Relaxed structures: MnSb2Se4

One point defect at a time was put into MnSb2Se4: Mn vacancy (site 2 of 2); Se vacancy (site 4 of 4); Sb interstitial. The perfect cell has 28 atoms. Its lattice was held, and the atoms relaxed.

MnSb2Se4 (P-1), spin-polarized, not the ground state, relaxed in rVV10:
{"group": "P-1", "cell": {"a": 4.049, "b": 6.972, "c": 14.055, "alpha": 87.8, "beta": 81.72, "gamma": 73.12}, "sites": [["Mn", "1a", 0, 0, 0], ["Mn", "1h", 0.5, 0.5, 0.5], ["Sb", "2i", 0.2796, 0.0764, 0.3651], ["Sb", "2i", 0.3533, 0.4191, 0.8741], ["Se", "2i", 0.013, 0.1525, 0.8215], ["Se", "2i", 0.1125, 0.2298, 0.5451], ["Se", "2i", 0.3401, 0.6456, 0.6738], ["Se", "2i", 0.3451, 0.2555, 0.0542]]}

A neutral Mn vacancy (site 2 of 2) in MnSb2Se4 (P-1), 28-atom cell, spin-polarized, not the ground state, relaxed in rVV10:
{"group": "P-1", "cell": {"a": 6.972, "b": 8.099, "c": 14.055, "alpha": 81.72, "beta": 87.8, "gamma": 73.12}, "sites": [["Mn", "1f", 0.5, 0, 0.5], ["Mn", "2i", 0.002, 0.7449, 0.0006], ["Sb", "2i", 0.0645, 0.8849, 0.3759], ["Sb", "2i", 0.1078, 0.3945, 0.3611], ["Sb", "2i", 0.4164, 0.9254, 0.8724], ["Sb", "2i", 0.4374, 0.4258, 0.8666], ["Se", "2i", 0.151, 0.7541, 0.8255], ["Se", "2i", 0.155, 0.256, 0.8254], ["Se", "2i", 0.2122, 0.299, 0.548], ["Se", "2i", 0.2503, 0.8237, 0.5455], ["Se", "2i", 0.2503, 0.923, 0.0535], ["Se", "2i", 0.2544, 0.424, 0.0524], ["Se", "2i", 0.3726, 0.5749, 0.3349], ["Se", "2i", 0.3746, 0.0775, 0.3303]]}

A neutral Se vacancy (site 4 of 4) in MnSb2Se4 (P-1), 28-atom cell, spin-polarized, not the ground state, relaxed in rVV10:
27
Lattice="-6.6719 2.0247 -0.0076 0 8.0989 0 -0.0361 -2.0247 -13.9079" pbc="T T T"
Mn -6.601 0.028 -13.7
Se -1.648 4.131 -13.255
Se -1.697 -0.05 -13.213
Sb -3.901 2.022 -12.267
Sb -3.839 6.049 -12.2
Se -5.667 4.033 -11.527
Se -5.545 8.126 -11.308
Se -2.451 2.028 -9.369
Se -2.437 6.065 -9.365
Sb -0.593 0.009 -8.794
Sb -0.599 4.033 -8.809
Se -5.214 4.043 -7.54
Se -5.223 8.104 -7.548
Mn -3.422 2.015 -6.917
Mn -3.418 6.083 -6.939
Se -1.631 0.002 -6.296
Se -1.612 4.043 -6.309
Sb -6.232 4.078 -5.032
Sb -6.222 8.078 -5.037
Se -4.4 2.023 -4.47
Se -4.364 6.077 -4.514
Se -1.037 4.073 -2.492
Sb -2.592 6.335 -1.859
Sb -2.664 1.828 -1.822
Se -5.011 3.935 -0.835
Se -4.948 8.155 -0.798
Mn -6.593 6.014 -0.127

A neutral Sb interstitial in MnSb2Se4 (P-1), 28-atom cell, spin-polarized, not the ground state, relaxed in rVV10 (doubtful: the cell, or its vacuum, may be too small for this result):
29
Lattice="-6.6719 2.0247 -0.0076 0 8.0989 0 -0.0361 -2.0247 -13.9079" pbc="T T T"
Mn -0.061 1.199 -13.891
Mn -6.679 7.286 -13.825
Se -1.794 -0.828 -13.148
Se -1.725 3.21 -13.111
Sb -3.781 1.25 -12.06
Sb -3.851 5.224 -11.847
Se -5.727 3.179 -11.464
Se -5.64 7.295 -11.445
Se -2.334 2.69 -9.58
Se -2.215 6.854 -9.615
Sb -0.487 4.836 -8.917
Sb -0.492 0.847 -8.823
Se -5.039 4.779 -7.936
Se -5.137 0.581 -7.714
Mn -3.252 6.897 -7.292
Mn -3.406 2.758 -7.177
Se -1.682 4.663 -6.47
Se -1.821 0.839 -6.371
Sb -5.996 4.84 -5.369
Sb -6.447 8.987 -5.287
Se -4.525 2.708 -4.716
Sb -3.522 6.178 -4.671
Se -5.216 7.669 -3.328
Se -1.008 3.215 -2.428
Se -1.023 7.362 -2.298
Sb -2.882 1.229 -1.718
Sb -2.762 5.234 -1.744
Se -4.926 3.251 -0.619
Se -4.839 7.252 -0.403
